Relaxed structures: GdScO3

Films of GdScO3 with (001) faces were cut to different thicknesses. Each has the bulk's composition, and bare surfaces. The in-plane lattice was held at the bulk's, and all atoms relaxed.

The (001) surface of GdScO3 (Pnma), 5.4 Å film, spin-polarized, relaxed in PBEsol:
20
Lattice="5.7159 0 0 0 7.8999 0 0 0 17.8316" pbc="T T F"
O 1.941 4.202 6.77
O 1.941 7.648 6.77
O 0.185 1.975 7.011
Sc 0.124 0.062 7.546
Sc 0.124 3.888 7.546
Gd 2.896 5.925 7.633
Gd 2.451 1.975 7.66
O 5.243 5.925 7.903
O 3.98 0.498 8.591
O 3.98 3.451 8.591
O 1.122 0.498 9.24
O 1.122 3.451 9.24
O 2.385 5.925 9.929
Gd 5.309 1.975 10.171
Gd 0.038 5.925 10.198
Sc 2.982 0.062 10.286
Sc 2.982 3.888 10.286
O 3.043 1.975 10.82
O 4.799 4.202 11.062
O 4.799 7.648 11.062

The (001) surface of GdScO3 (Pnma), 8.2 Å film, spin-polarized, relaxed in PBEsol:
30
Lattice="5.7159 0 0 0 7.8999 0 0 0 20.5547" pbc="T T F"
O 2.018 4.109 6.73
O 2.018 7.74 6.73
O 0.206 1.975 7.088
Gd 3.015 5.925 7.447
Sc 0.173 0.006 7.512
Sc 0.173 3.943 7.512
O 5.263 5.925 7.479
Gd 2.514 1.975 7.552
O 4.047 0.518 8.628
O 4.047 3.432 8.628
O 1.105 0.458 9.25
O 1.105 3.492 9.25
O 2.535 5.925 9.6
Gd 5.295 1.975 9.938
Sc 2.858 0 10.277
Sc 2.858 3.95 10.277
Gd 0.421 5.925 10.617
O 3.181 1.975 10.954
O 4.611 4.408 11.305
O 4.611 7.442 11.305
O 1.669 4.468 11.927
O 1.669 7.382 11.927
Sc 5.543 3.956 13.043
Gd 3.202 5.925 13.003
Sc 5.543 7.893 13.043
O 0.453 1.975 13.076
Gd 2.701 1.975 13.107
O 5.509 5.925 13.467
O 3.698 0.159 13.825
O 3.698 3.79 13.825

The (001) surface of GdScO3 (Pnma), 10.9 Å film, spin-polarized, relaxed in PBEsol:
40
Lattice="5.7159 0 0 0 7.8999 0 0 0 23.2778" pbc="T T F"
O 2.003 4.12 6.771
O 2.003 7.73 6.771
O 0.234 1.975 7.095
Gd 2.544 1.975 7.53
Gd 3.02 5.925 7.493
Sc 0.157 0.032 7.58
Sc 0.157 3.918 7.58
O 5.312 5.925 7.773
O 4.012 0.513 8.645
O 4.012 3.437 8.645
O 1.022 0.399 9.331
O 1.022 3.551 9.331
O 2.507 5.925 9.59
Gd 5.297 1.975 10.108
Sc 2.84 0.016 10.287
Sc 2.84 3.934 10.287
Gd 0.32 5.925 10.384
O 3.095 1.975 10.963
O 4.523 4.528 11.359
O 4.523 7.322 11.359
O 1.665 4.528 11.918
O 1.665 7.322 11.918
O 0.237 1.975 12.314
Gd 3.178 5.925 12.894
Sc 5.698 0.016 12.991
Sc 5.698 3.934 12.991
Gd 2.439 1.975 13.17
O 5.365 5.925 13.688
O 3.88 0.399 13.946
O 3.88 3.551 13.946
O 1.154 0.513 14.633
O 1.154 3.437 14.633
O 2.454 5.925 15.505
Sc 3.015 0.032 15.697
Gd 5.402 1.975 15.748
Sc 3.015 3.918 15.697
Gd 0.162 5.925 15.785
O 3.092 1.975 16.182
O 4.861 4.12 16.507
O 4.861 7.73 16.507
